Relaxed structures: Ac2SeTeH2

In Ac2SeTeH2, a fraction x of the Te atoms was replaced by S. Every composition used one cell of 12 atoms with 2 of these sites, and the atoms and the lattice relaxed.

Ac4Se2TeSH4 (C2/m), relaxed in PBEsol (VASP):
{"group": "C2/m", "cell": {"a": 18.013, "b": 4.252, "c": 7.401, "beta": 114.03}, "sites": [["Ac", "4i", 0.1235, 0.5, 0.9651], ["Ac", "4i", 0.1304, 0, 0.4585], ["H", "4i", 0.1262, 0, 0.7927], ["H", "4i", 0.1275, 0.5, 0.2966], ["S", "2a", 0, 0, 0], ["Se", "4i", 0.2499, 0.5, 0.7551], ["Te", "2d", 0, 0.5, 0.5]]}

Ac4Se2TeSH4 (C2/m), relaxed in r2SCAN (VASP):
{"group": "C2/m", "cell": {"a": 18.384, "b": 4.303, "c": 7.493, "beta": 113.86}, "sites": [["Ac", "4i", 0.1236, 0.5, 0.9651], ["Ac", "4i", 0.1303, 0, 0.4588], ["H", "4i", 0.1267, 0, 0.7945], ["H", "4i", 0.1272, 0.5, 0.2956], ["S", "2a", 0, 0, 0], ["Se", "4i", 0.2499, 0, 0.2464], ["Te", "2d", 0, 0.5, 0.5]]}

Ac2SeSH2 (C2/m), relaxed in HSE06 (VASP):
{"group": "C2/m", "cell": {"a": 7.361, "b": 4.249, "c": 8.016, "beta": 90.0}, "sites": [["Ac", "4i", 0.1667, 0.5, 0.241], ["H", "4i", 0.1667, 0.5, 0.7601], ["S", "2a", 0, 0, 0], ["Se", "2c", 0, 0, 0.5]]}

Ac2SeSH2 (started in C2/m), relaxed in PBEsol (VASP):
{"group": "P-3m1", "cell": {"a": 4.218, "c": 7.89}, "sites": [["Ac", "2d", "1/3", "2/3", 0.2406], ["H", "2d", "1/3", "2/3", 0.7606], ["S", "1a", 0, 0, 0], ["Se", "1b", 0, 0, 0.5]]}

Ac2SeSH2 (started in C2/m), relaxed in r2SCAN (VASP):
{"group": "P-3m1", "cell": {"a": 4.264, "c": 8.074}, "sites": [["Ac", "2d", "1/3", "2/3", 0.7589], ["H", "2d", "1/3", "2/3", 0.2398], ["S", "1a", 0, 0, 0], ["Se", "1b", 0, 0, 0.5]]}
